Hexagonal Zr2Ni3Ga from first principles

The starting structure is that of Zr2Fe3Ga (P63/mmc), with Fe replaced by Ni.

VASP relaxed the atoms and the lattice in PBE, with PBE PAW potentials (Ni_pv, Ga_d, Zr_sv), a 520 eV cutoff, Gaussian smearing of 0.1 eV and 6×6×3 k-points along the computed cell's own vectors. The spins are collinear and spin–orbit coupling is left out, so no moment has an orbital part. An atom's moment is the part within a sphere round it, so the atoms' moments needn't add up to the cell's.

Computing times, on virtual CPUs of a shared Intel Xeon server
Method | k-points | Work | Runs | Total CPU time
PBE (VASP) | 6×6×3 | 1 cell of 12 atoms, relaxed | 5 | 3.3 h
A total includes any relaxation, mostly from another method's geometry, and further runs for band edges, spin states, other properties or references, whose cells and meshes can differ.

The PBE formation energy is against the pure elements, each relaxed by the same method, and has no fitted corrections. In a test on known compounds, such values lay typically 0.05 eV per atom from measured enthalpies, and over 0.18 in one case of ten. It doesn't show whether the crystal is stable against other compounds.

The crystal is hexagonal (P63/mmc). Its 12-atom cell in fractional coordinates:
a, b, c = 5.063, 5.063, 7.937 Å; α, β, γ = 90°, 90°, 120°
Ni 0.8289 0.1711 0.25
Ni 0.8289 0.6578 0.25
Ni 0.3422 0.1711 0.25
Ni 0.1711 0.8289 0.75
Ni 0.1711 0.3422 0.75
Ni 0.6578 0.8289 0.75
Ga 0 0 0.5
Ga 0 0 0
Zr 0.3333 0.6667 0.4442
Zr 0.6667 0.3333 0.5558
Zr 0.6667 0.3333 0.9442
Zr 0.3333 0.6667 0.0558

Spin moments in μB, in the same order of atoms:
PBE: 0.00 0.00 0.00 0.00 0.00 0.00 0.00 0.00 0.00 0.00 0.00 0.00

Net spin moment of the 12-atom cell: PBE gives 0.00 μB
Formation energy: PBE gives −0.518 eV/atom
Volume: PBE gives 14.68 Å³ per atom

In PBE the state given has no atom with a moment of 0.1 μB or more, and no gap or one of under 0.1 eV. Its spins started with sizes of 1.5 μB on Ni. The crystal was first relaxed from a start with parallel spins, and two other patterns of signs were then tried at that geometry. Both ended with much the same moments as the first. An order that wasn't tried may lie lower. The relaxation kept the symmetry of the atoms and their starting spins. Any distortions of under 0.02 Å were then averaged out.